MgCd2ZnS4 (I-4)

MgCd2ZnS4 was built from MgCd2ZnTe4 (I-4; itself made from CdZnTe2 by substitution) by replacing Te by S.

How was it computed?
PBEsol: plane-wave DFT (VASP), gave the structure
HSE06@PBE: hybrid DFT (GPAW), at the PBEsol geometry
PET-OMat-S: machine-learned potential, relaxed for itself
GLLB-SC: DFT with a model potential (GPAW), at the PBEsol geometry

Computing times, on virtual CPUs of a shared server
Method | k-points | One run
PBEsol (VASP) | 5×5×5 | not given
GLLB-SC (GPAW) | 5×5×5 | 80 s on 2 CPUs
HSE06@PBE (GPAW) | 3×3×3 | 1.8 min on 2 CPUs
PET-OMat-S | n/a | under 1 s on 1 CPU
One run is the wall time to compute the 8-atom cell from scratch, at fixed geometry with those k-points, plus any analysis of its bands, orbitals and charges, which differs between methods.

The formation energy's elemental references include the S8 molecule.

Where are the atoms?
Tetragonal, I-4 (No. 82), with a = 5.668 Å, c = 11.304 Å
Mg 2a (0, 0, 0)
Zn 2c (0, 1/2, 1/4)
Cd 2d (1/2, 0, 1/4), 2b (0, 0, 1/2)
S 8g (0.241, 0.271, 0.3713)

Mg has 4 S at 2.44 Å; Zn has 4 S at 2.33 Å; Cd has 4 S at 2.52 to 2.53 Å.

What does the calculation predict?
Property | Method and value
Band gap (eV) | PBEsol gives 1.76, HSE06@PBE gives 2.87, GLLB-SC gives 3.48
Formation energy (eV/atom) | PBEsol gives −0.862, PET-OMat-S gives −0.878
Volume per atom (Å³) | PBEsol gives 22.70, PET-OMat-S gives 23.77
Bulk modulus (GPa) | PET-OMat-S gives 57
Harmonic-mean electron mass (m_e) | PBEsol gives 0.173, GLLB-SC gives 0.228
Harmonic-mean hole mass (m_e) | PBEsol gives 0.40, GLLB-SC gives 0.51

In PBEsol the gap is direct; the valence edge is mainly S p; the conduction edge is mainly S s and Cd s.

What is known of its stability?
At 0 K, PET-OMat-S finds no imaginary vibration in a supercell of 64 atoms.